Crystal record: AlVSe2Te2 (Pm)

The starting structure is that of RhTe2 (P-3m1), with half of the Te replaced by Se and Rh replaced by equal parts of Al and V in one ordered arrangement.

GPAW relaxed the cell in PBE+D3(BJ), with GPAW's PBE PAW data sets, plane waves to 500 eV, Gaussian smearing of 0.1 eV, D3(BJ) dispersion. That geometry also served for LDA (VASP).

Computing times, on virtual CPUs of a shared server
Method | k-points | One run
PBE+D3(BJ) (GPAW) | 7×11×6 | 1.9 min on 8 CPUs
LDA (VASP) | 7×11×6 | not given
One run is the wall time to compute the 6-atom cell from scratch, at fixed geometry with those k-points, plus any analysis of its bands, orbitals and charges, which differs between methods.

The density of states is a broadened average over interpolated bands, and can be 20% or more from the value at the Fermi level itself. Bulk AlVSe2Te2 was computed with parallel spins. At its relaxed geometry under PBEsol, one antiparallel start ends about 35 meV per magnetic atom higher, and no other order was tried.

The crystal is monoclinic, Pm (No. 6), with a = 5.928 Å, b = 3.487 Å, c = 6.618 Å, β = 90.9°. Its sites are Al 1b (0.016, 1/2, 0.460); V 1a (0.992, 0, 0.037); Se 1b (0.736, 1/2, 0.166), 1a (0.264, 0, 0.320); Te 1a (0.741, 0, 0.691), 1b (0.252, 1/2, 0.826).

Formation energy (eV/atom): PBE+D3(BJ) gives −0.447
Spin moment per atom (μB): PBE+D3(BJ) gives 0.17, LDA gives 0.14
Volume per atom (Å³): PBE+D3(BJ) gives 22.80
Density of states at E_F (states/eV per atom): PBE+D3(BJ) gives 0.52, LDA gives 0.59

It has no band gap in PBE+D3(BJ), and the states at the Fermi level are mainly V d and Te p.